Relaxed structures: MgCaZn3O5

In MgCaZn3O5, every O atom was replaced by Se or Te. Each began in the structure of MgCaZn3O5, and the atoms and the lattice relaxed within its symmetry.

MgCaZn3O5 (Imm2), relaxed in rVV10 (VASP):
{"group": "Imm2", "cell": {"a": 3.374, "b": 3.388, "c": 23.38}, "sites": [["Ca", "2b", 0, 0.5, 0.8002], ["Mg", "2b", 0, 0.5, 0.4098], ["O", "2a", 0, 0, 0.0496], ["O", "2a", 0, 0, 0.2389], ["O", "2a", 0, 0, 0.4548], ["O", "2a", 0, 0, 0.6439], ["O", "2a", 0, 0, 0.8622], ["Zn", "2b", 0, 0.5, 0.0024], ["Zn", "2b", 0, 0.5, 0.1913], ["Zn", "2b", 0, 0.5, 0.597]]}

MgCaZn3Se5 (Imm2), relaxed in PBEsol (our DFT code):
{"group": "Imm2", "cell": {"a": 4.096, "b": 4.103, "c": 29.933}, "sites": [["Ca", "2a", 0, 0, 0.7967], ["Mg", "2a", 0, 0, 0.4103], ["Se", "2b", 0, 0.5, 0.0524], ["Se", "2b", 0, 0.5, 0.234], ["Se", "2b", 0, 0.5, 0.4615], ["Se", "2b", 0, 0.5, 0.643], ["Se", "2b", 0, 0.5, 0.859], ["Zn", "2a", 0, 0, 0.007], ["Zn", "2a", 0, 0, 0.1884], ["Zn", "2a", 0, 0, 0.5977]]}

MgCaZn3Te5 (Imm2), relaxed in PBEsol (our DFT code):
{"group": "Imm2", "cell": {"a": 4.406, "b": 4.413, "c": 32.463}, "sites": [["Ca", "2a", 0, 0, 0.7963], ["Mg", "2a", 0, 0, 0.4104], ["Te", "2b", 0, 0.5, 0.0526], ["Te", "2b", 0, 0.5, 0.2334], ["Te", "2b", 0, 0.5, 0.4622], ["Te", "2b", 0, 0.5, 0.6429], ["Te", "2b", 0, 0.5, 0.8588], ["Zn", "2a", 0, 0, 0.0074], ["Zn", "2a", 0, 0, 0.1881], ["Zn", "2a", 0, 0, 0.5978]]}

MgCaZn3Te5 (Imm2), relaxed in rVV10 (VASP):
{"group": "Imm2", "cell": {"a": 4.498, "b": 4.505, "c": 32.934}, "sites": [["Ca", "2b", 0, 0.5, 0.7971], ["Mg", "2b", 0, 0.5, 0.4097], ["Te", "2a", 0, 0, 0.0521], ["Te", "2a", 0, 0, 0.2351], ["Te", "2a", 0, 0, 0.4605], ["Te", "2a", 0, 0, 0.6433], ["Te", "2a", 0, 0, 0.8589], ["Zn", "2b", 0, 0.5, 0.0064], ["Zn", "2b", 0, 0.5, 0.189], ["Zn", "2b", 0, 0.5, 0.5977]]}
